Relaxed structures: Ir2CoNi5Si8

Biaxial strain was applied to Ir2CoNi5Si8 in the (001) plane. Positive strain is tensile. Indices refer to the conventional cell of the ordered crystal (Pm). The atoms and the rest of the lattice relaxed, so that the only stress is the imposed one.

Ir2CoNi5Si8 (Pm), +1.5% biaxial strain in the (001) plane, relaxed in PBE (VASP):
{"group": "Pm", "cell": {"a": 5.339, "b": 3.389, "c": 11.52, "beta": 90.08}, "sites": [["Co", "1a", 0.002, 0, 0.8983], ["Ir", "1b", 0.4956, 0.5, 0.6555], ["Ir", "1b", 0.9934, 0.5, 0.0964], ["Ni", "1a", 0.009, 0, 0.4056], ["Ni", "1a", 0.503, 0, 0.8502], ["Ni", "1a", 0.5092, 0, 0.3454], ["Ni", "1b", 0.4944, 0.5, 0.1554], ["Ni", "1b", 0.996, 0.5, 0.5929], ["Si", "1a", 0.1729, 0, 0.7145], ["Si", "1a", 0.1865, 0, 0.2147], ["Si", "1a", 0.6787, 0, 0.0354], ["Si", "1a", 0.6867, 0, 0.5364], ["Si", "1b", 0.3117, 0.5, 0.9539], ["Si", "1b", 0.3175, 0.5, 0.4567], ["Si", "1b", 0.8168, 0.5, 0.2938], ["Si", "1b", 0.8265, 0.5, 0.7951]]}

Ir2CoNi5Si8 (Pm), +3% biaxial strain in the (001) plane, relaxed in PBE (VASP):
{"group": "Pm", "cell": {"a": 5.418, "b": 3.439, "c": 11.354, "beta": 90.08}, "sites": [["Co", "1a", 0.0014, 0, 0.8986], ["Ir", "1b", 0.4959, 0.5, 0.6554], ["Ir", "1b", 0.9935, 0.5, 0.0966], ["Ni", "1a", 0.0084, 0, 0.4066], ["Ni", "1a", 0.5021, 0, 0.8501], ["Ni", "1a", 0.5086, 0, 0.3443], ["Ni", "1b", 0.495, 0.5, 0.1556], ["Ni", "1b", 0.9964, 0.5, 0.5924], ["Si", "1a", 0.1737, 0, 0.7131], ["Si", "1a", 0.1866, 0, 0.2132], ["Si", "1a", 0.6801, 0, 0.0369], ["Si", "1a", 0.6868, 0, 0.5379], ["Si", "1b", 0.3118, 0.5, 0.9529], ["Si", "1b", 0.3167, 0.5, 0.455], ["Si", "1b", 0.8158, 0.5, 0.2956], ["Si", "1b", 0.8273, 0.5, 0.7959]]}

Ir2CoNi5Si8 (Pm), +4.5% biaxial strain in the (001) plane, relaxed in PBE (VASP):
{"group": "Pm", "cell": {"a": 5.497, "b": 3.489, "c": 11.17, "beta": 90.05}, "sites": [["Co", "1a", 0.0005, 0, 0.8988], ["Ir", "1b", 0.4963, 0.5, 0.6551], ["Ir", "1b", 0.9938, 0.5, 0.0972], ["Ni", "1a", 0.0081, 0, 0.4079], ["Ni", "1a", 0.5008, 0, 0.8501], ["Ni", "1a", 0.5083, 0, 0.3428], ["Ni", "1b", 0.4959, 0.5, 0.1555], ["Ni", "1b", 0.9972, 0.5, 0.5922], ["Si", "1a", 0.1744, 0, 0.7114], ["Si", "1a", 0.1873, 0, 0.2115], ["Si", "1a", 0.6814, 0, 0.0386], ["Si", "1a", 0.6874, 0, 0.5395], ["Si", "1b", 0.3113, 0.5, 0.9516], ["Si", "1b", 0.3155, 0.5, 0.4527], ["Si", "1b", 0.8141, 0.5, 0.2982], ["Si", "1b", 0.8276, 0.5, 0.797]]}

Ir2CoNi5Si8 (Pm), +4.5% biaxial strain in the (001) plane, other dimensions held, relaxed in PBE (VASP):
{"group": "Pm", "cell": {"a": 5.497, "b": 3.489, "c": 11.687, "beta": 90.09}, "sites": [["Co", "1a", 0, 0, 0.8968], ["Ir", "1b", 0.4995, 0.5, 0.6546], ["Ir", "1b", 0.9967, 0.5, 0.0972], ["Ni", "1a", 0.0026, 0, 0.4046], ["Ni", "1a", 0.5003, 0, 0.852], ["Ni", "1a", 0.5028, 0, 0.3464], ["Ni", "1b", 0.4977, 0.5, 0.1537], ["Ni", "1b", 0.9995, 0.5, 0.5943], ["Si", "1a", 0.1798, 0, 0.7143], ["Si", "1a", 0.1857, 0, 0.2129], ["Si", "1a", 0.6861, 0, 0.5383], ["Si", "1a", 0.6869, 0, 0.0358], ["Si", "1b", 0.3088, 0.5, 0.9543], ["Si", "1b", 0.3144, 0.5, 0.4575], ["Si", "1b", 0.8135, 0.5, 0.293], ["Si", "1b", 0.8256, 0.5, 0.7944]]}
